DyMn4P2 (P42/mnm)

The starting structure is that of HfNi4P2 (P42/mnm), with Hf replaced by Dy, and Ni replaced by Mn.

Method
VASP relaxed the atoms and the lattice in PBE, with PBE PAW potentials (P, Mn_pv, Dy_3), a 520 eV cutoff, Gaussian smearing of 0.1 eV and 4×4×7 k-points along the computed cell's own vectors. The spins are collinear and spin–orbit coupling is left out, so no moment has an orbital part. An atom's moment is the part within a sphere round it, so the atoms' moments needn't add up to the cell's. In a test, such moments on V to Ni lay typically 0.2 to 0.4 μB from measured ordered moments. In a test, a search of spin orders like the one below ended with antiparallel spins for three in four known antiferromagnets, and with parallel ones for seven in eight ferromagnets.

Computing times, on virtual CPUs of a shared Intel Xeon server
Method | k-points | Work | Runs | Total CPU time
PBE (VASP) | 4×4×7 | 1 cell of 14 atoms, relaxed | 8 | 12 h
A total includes any relaxation, mostly from another method's geometry, and further runs for band edges, spin states, other properties or references, whose cells and meshes can differ.

The 4f electrons of Dy are frozen in the core, as in Dy³⁺, so no computed moment includes theirs. By Hund's rules the free ion has 10 μB, from spin and orbit together, and a crystal's field can lower that. The PBE formation energy is against the pure elements, each relaxed by the same method, and has no fitted corrections. In a test on known compounds, such values lay typically 0.05 eV per atom from measured enthalpies, and over 0.18 in one case of ten. It doesn't show whether the crystal is stable against other compounds.

Structure
The crystal is tetragonal (P42/mnm). Its 14-atom cell in fractional coordinates:
a, b, c = 7.012, 7.012, 3.692 Å; α, β, γ = 90°, 90°, 90°
P 0.7161 0.7161 0.5
P 0.2839 0.2839 0.5
P 0.7839 0.2161 0
P 0.2161 0.7839 0
Mn 0.1519 0.5828 0.5
Mn 0.8481 0.4172 0.5
Mn 0.3481 0.0828 0
Mn 0.6519 0.9172 0
Mn 0.5828 0.1519 0.5
Mn 0.4172 0.8481 0.5
Mn 0.0828 0.3481 0
Mn 0.9172 0.6519 0
Dy 0.5 0.5 0
Dy 0 0 0.5

Spin moments in μB, without the 4f electrons of Dy, in the same order of atoms:
PBE: 0.00 0.00 0.00 0.00 −0.71 −0.71 −0.71 −0.71 0.71 0.71 0.71 0.71 0.00 0.00

Results
Net spin moment of the 14-atom cell, without the 4f electrons of Dy: PBE gives 0.01 μB
Formation energy: PBE gives −0.700 eV/atom
Volume: PBE gives 12.96 Å³ per atom

In PBE the state given has antiparallel spins that cancel, and no gap or one of under 0.1 eV. Its spins started with sizes of 4 μB on Mn. The crystal was first relaxed from a start with parallel spins, and two other patterns of signs were then tried at that geometry. The lower lay 2 meV per atom of Mn below the first state, so it was relaxed in its turn and is the one given. The first had no atom with a moment of 0.1 μB or more, with a net moment of 0.00 μB for this cell. So small a difference leaves the true order open. The relaxation kept the symmetry of the atoms and their starting spins. Any distortions of under 0.02 Å were then averaged out.